Relaxed structures: CaCl2

In CaCl2, one Ca atom in 8 was replaced by Na, Y or In. All runs used one cell of 24 atoms, in which the atoms and the lattice relaxed.

CaCl2 (P42/mnm), relaxed in PBE0 (our DFT code):
{"group": "P4_2/mnm", "cell": {"a": 6.425, "c": 4.188}, "sites": [["Ca", "2a", 0, 0, 0], ["Cl", "4g", 0.1962, 0.1962, 0.5]]}

CaCl2 (P42/mnm), relaxed in vdW-DF (SIESTA):
{"group": "P4_2/mnm", "cell": {"a": 6.486, "c": 4.282}, "sites": [["Ca", "2a", 0, 0, 0], ["Cl", "4g", 0.1963, 0.1963, 0.5]]}

Na substituting for Ca in CaCl2 (P42/mnm), 1 in 8, relaxed in r2SCAN (our DFT code):
24
Lattice="-6.4082 6.4111 0.0006 -6.4217 -6.4248 0.0009 6.4139 0.0066 8.303" pbc="T T T"
Ca -3.215 -3.215 2.032
Cl -5.137 -1.247 2.077
Cl -7.7 1.232 2.081
Cl -1.317 1.264 2.108
Ca -3.206 3.203 2.083
Cl -5.094 5.143 2.114
Cl -4.508 -4.459 4.133
Cl -1.92 -1.968 4.131
Ca -0.004 0 4.106
Ca -6.418 -0.009 4.192
Cl -4.499 1.955 4.166
Cl -1.914 4.449 4.167
Cl -1.324 -5.154 6.188
Ca -3.212 -3.214 6.216
Cl -5.099 -1.274 6.186
Cl 1.275 -1.241 6.22
Cl -1.287 1.238 6.217
Ca -3.21 3.204 6.266
Cl 1.914 -4.452 8.301
Cl -1.922 -1.963 8.302
Ca -0.005 0.001 8.301
Cl 1.91 1.967 8.3
Cl -1.921 4.445 8.301
Na 0.005 6.412 8.301

Y substituting for Ca in CaCl2 (P42/mnm), 1 in 8, spin-polarized, relaxed in r2SCAN (our DFT code):
{"group": "Immm", "cell": {"a": 9.058, "b": 9.064, "c": 16.639}, "sites": [["Ca", "2c", 0, 0, 0.5], ["Ca", "4i", 0, 0, 0.2488], ["Ca", "4j", 0, 0.5, 0.1271], ["Ca", "4j", 0, 0.5, 0.3759], ["Cl", "4g", 0, 0.3017, 0], ["Cl", "4h", 0, 0.3021, 0.5], ["Cl", "8l", 0, 0.3029, 0.2505], ["Cl", "8m", 0.1978, 0, 0.3753], ["Cl", "8m", 0.1981, 0, 0.126], ["Y", "2a", 0, 0, 0]]}

Y substituting for Ca in CaCl2 (P42/mnm), 1 in 8, spin-polarized, relaxed in PBEsol (our DFT code):
{"group": "Immm", "cell": {"a": 9.005, "b": 9.019, "c": 16.359}, "sites": [["Ca", "2c", 0, 0, 0.5], ["Ca", "4i", 0, 0, 0.2465], ["Ca", "4j", 0, 0.5, 0.1241], ["Ca", "4j", 0, 0.5, 0.3729], ["Cl", "4e", 0.1998, 0.5, 0.5], ["Cl", "4f", 0.1983, 0.5, 0], ["Cl", "8l", 0, 0.1978, 0.3744], ["Cl", "8l", 0, 0.1995, 0.1233], ["Cl", "8m", 0.1974, 0.5, 0.2497], ["Y", "2a", 0, 0, 0]]}

Y substituting for Ca in CaCl2 (P42/mnm), 1 in 8, spin-polarized, relaxed in HSE06 (our DFT code):
{"group": "Immm", "cell": {"a": 9.086, "b": 9.095, "c": 16.745}, "sites": [["Ca", "2c", 0, 0, 0.5], ["Ca", "4i", 0, 0, 0.2488], ["Ca", "4j", 0, 0.5, 0.1269], ["Ca", "4j", 0, 0.5, 0.376], ["Cl", "4g", 0, 0.3023, 0], ["Cl", "4h", 0, 0.3028, 0.5], ["Cl", "8l", 0, 0.3038, 0.2505], ["Cl", "8m", 0.1968, 0, 0.1258], ["Cl", "8m", 0.1969, 0, 0.3752], ["Y", "2a", 0, 0, 0]]}

Y substituting for Ca in CaCl2 (P42/mnm), 1 in 8, spin-polarized, relaxed in PBE0 (our DFT code):
{"group": "Immm", "cell": {"a": 9.078, "b": 9.088, "c": 16.751}, "sites": [["Ca", "2c", 0, 0, 0.5], ["Ca", "4i", 0, 0, 0.249], ["Ca", "4j", 0, 0.5, 0.1269], ["Ca", "4j", 0, 0.5, 0.376], ["Cl", "4g", 0, 0.3025, 0], ["Cl", "4h", 0, 0.3029, 0.5], ["Cl", "8l", 0, 0.3038, 0.2505], ["Cl", "8m", 0.1967, 0, 0.126], ["Cl", "8m", 0.1969, 0, 0.3753], ["Y", "2a", 0, 0, 0]]}

Y substituting for Ca in CaCl2 (P42/mnm), 1 in 8, spin-polarized, relaxed in vdW-DF (SIESTA):
{"group": "Immm", "cell": {"a": 9.169, "b": 9.176, "c": 17.127}, "sites": [["Ca", "2c", 0, 0, 0.5], ["Ca", "4i", 0, 0, 0.2489], ["Ca", "4j", 0, 0.5, 0.1273], ["Ca", "4j", 0, 0.5, 0.3762], ["Cl", "4g", 0, 0.3021, 0], ["Cl", "4h", 0, 0.3027, 0.5], ["Cl", "8l", 0, 0.3039, 0.2508], ["Cl", "8m", 0.1966, 0, 0.1258], ["Cl", "8m", 0.1972, 0, 0.3754], ["Y", "2a", 0, 0, 0]]}

In substituting for Ca in CaCl2 (P42/mnm), 1 in 8, spin-polarized, relaxed in r2SCAN (our DFT code):
{"group": "Immm", "cell": {"a": 9.062, "b": 9.069, "c": 16.689}, "sites": [["Ca", "2c", 0, 0, 0.5], ["Ca", "4i", 0, 0, 0.2507], ["Ca", "4j", 0, 0.5, 0.1246], ["Ca", "4j", 0, 0.5, 0.3743], ["Cl", "4e", 0.1955, 0.5, 0.5], ["Cl", "4f", 0.197, 0.5, 0], ["Cl", "8l", 0, 0.1971, 0.3752], ["Cl", "8l", 0, 0.1975, 0.1262], ["Cl", "8m", 0.197, 0.5, 0.2496], ["In", "2a", 0, 0, 0]]}

In substituting for Ca in CaCl2 (P42/mnm), 1 in 8, spin-polarized, relaxed in PBEsol (our DFT code):
{"group": "Immm", "cell": {"a": 8.976, "b": 8.988, "c": 16.569}, "sites": [["Ca", "2c", 0, 0, 0.5], ["Ca", "4i", 0, 0, 0.2508], ["Ca", "4j", 0, 0.5, 0.1246], ["Ca", "4j", 0, 0.5, 0.3741], ["Cl", "4e", 0.1945, 0.5, 0.5], ["Cl", "4f", 0.1966, 0.5, 0], ["Cl", "8l", 0, 0.1966, 0.3753], ["Cl", "8l", 0, 0.1971, 0.1263], ["Cl", "8m", 0.1965, 0.5, 0.2494], ["In", "2a", 0, 0, 0]]}

In substituting for Ca in CaCl2 (P42/mnm), 1 in 8, spin-polarized, relaxed in vdW-DF (SIESTA):
{"group": "Immm", "cell": {"a": 9.189, "b": 9.202, "c": 17.207}, "sites": [["Ca", "2c", 0, 0, 0.5], ["Ca", "4i", 0, 0, 0.2518], ["Ca", "4j", 0, 0.5, 0.1246], ["Ca", "4j", 0, 0.5, 0.3735], ["Cl", "4e", 0.1916, 0.5, 0.5], ["Cl", "4f", 0.196, 0.5, 0], ["Cl", "8l", 0, 0.1965, 0.3756], ["Cl", "8l", 0, 0.1982, 0.1287], ["Cl", "8m", 0.1963, 0.5, 0.2494], ["In", "2a", 0, 0, 0]]}
